Computed properties of HfZr2Ti3N6 (C2/m)

The starting structure is that of ZrN (Fm-3m), with 1/2 of the Zr replaced by Ti and 1/6 of the Zr replaced by Hf in one ordered arrangement.

Method
We optimised the atoms and lattice with plane-wave PBEsol in VASP, keeping the symmetry. For comparison we relaxed it with the machine-learned potential SevenNet-0.

Computing times, on virtual CPUs of a shared server
Method | k-points | One run
PBEsol (VASP) | 10×10×10 | 4.8 min on 16 CPUs
SevenNet-0 | n/a | under 1 s on 1 CPU
One run is the wall time to compute the 12-atom cell from scratch, at fixed geometry with those k-points, plus any analysis of its bands, orbitals and charges, which differs between methods.

The density of states is a broadened average over interpolated bands, and can be 20% or more from the value at the Fermi level itself.

Properties
Method | Formation energy (eV/atom) | Volume per atom (Å³) | Bulk modulus (GPa) | Density of states within 0.4 eV of E_F (states/eV per atom)
PBEsol | −1.922 | 10.55 | n/a | 0.38
SevenNet-0 | −1.746 | 10.89 | 276 | n/a

It has no band gap in PBEsol.

Stability
At 0 K, SevenNet-0 finds no imaginary vibration in a supercell of 48 atoms.

Structure
{"space_group": "C2/m (No. 12)", "abc_angstrom": [10.306, 3.103, 8.764], "angles": [90, 115.4, 90], "sites": [["N", "4i", 0.1648, 0, 0.075], ["N", "4i", 0.1649, 0, 0.5882], ["N", "4i", 0.4883, 0, 0.2396], ["Ti", "4i", 0.8308, 0, 0.1564], ["Ti", "2b", 0, 0.5, 0], ["Zr", "4i", 0.1628, 0, 0.3225], ["Hf", "2d", 0, 0.5, 0.5]]}